Crystal record: Ca2Ir2O5 (Pbam)

Ca2Ir2O5 was modelled from Ca2Co2O5 (Pbam) by replacing Co by Ir.

Structure relaxed by r2SCAN in our DFT code. Relaxed separately: PBEsol (our DFT code).

Computing times, on virtual CPUs of a shared Intel Xeon (Granite Rapids) server
Method | k-points | One run
r2SCAN (our DFT code) | 6×3×9 | 90 s on 1 CPU
r2SCAN (VASP) | 6×3×9 | not given
PBEsol (our DFT code) | 6×3×9 | 41 s on 1 CPU
r2SCAN (our DFT code, second run) | 6×3×9 | 1.7 min on 1 CPU
HSE06 (our DFT code) | 4×2×5 | 8.9 min on 2 CPUs
One run is the wall time to compute the 18-atom cell from scratch, at fixed geometry with those k-points, plus any analysis of its bands, orbitals and charges, which differs between methods.

A machine-learned potential finds that this structure, once disturbed, distorts and gains at least 21 meV per atom. The density of states is a broadened average over interpolated bands, and can be 20% or more from the value at the Fermi level itself.

The crystal is orthorhombic (Pbam). Its primitive cell in POSCAR format:
Ca2Ir2O5
1.0
5.1551 0 0
0 10.3472 0
0 0 3.9281
O Ca Ir
10 4 4
Direct
0 0 0
0.6413 0.7865 0
0.1413 0.7135 0
0.8587 0.2865 0
0.8132 0.6153 0.5
0.1868 0.3847 0.5
0.3587 0.2135 0
0.6868 0.1153 0.5
0.5 0.5 0
0.3132 0.8847 0.5
0.6581 0.3579 0.5
0.3419 0.6421 0.5
0.1581 0.1421 0.5
0.8419 0.8579 0.5
0.6536 0.0944 0
0.3464 0.9056 0
0.8464 0.5944 0
0.1536 0.4056 0

Property | Method and value
Formation energy (eV/atom) | r2SCAN gives −1.748, PBEsol gives −1.630
Volume per atom (Å³) | r2SCAN gives 11.64, PBEsol gives 11.47
Bulk modulus (GPa) | PBEsol gives 180
Density of states within 0.4 eV of E_F (states/eV per atom) | r2SCAN gives 0.52, PBEsol gives 0.54
Shear modulus (GPa) | PBEsol gives 66
Debye temperature from elasticity (K) | PBEsol gives 406
Highest phonon at Γ (cm⁻¹) | PBEsol gives 670

It has no band gap in r2SCAN, and the states at the Fermi level are mainly Ir d and O p. The machine-learned potential MACE-MPA-0 has no result, as it relaxes the crystal to another structure.

At 0 K, PBEsol finds no imaginary vibration at the zone centre.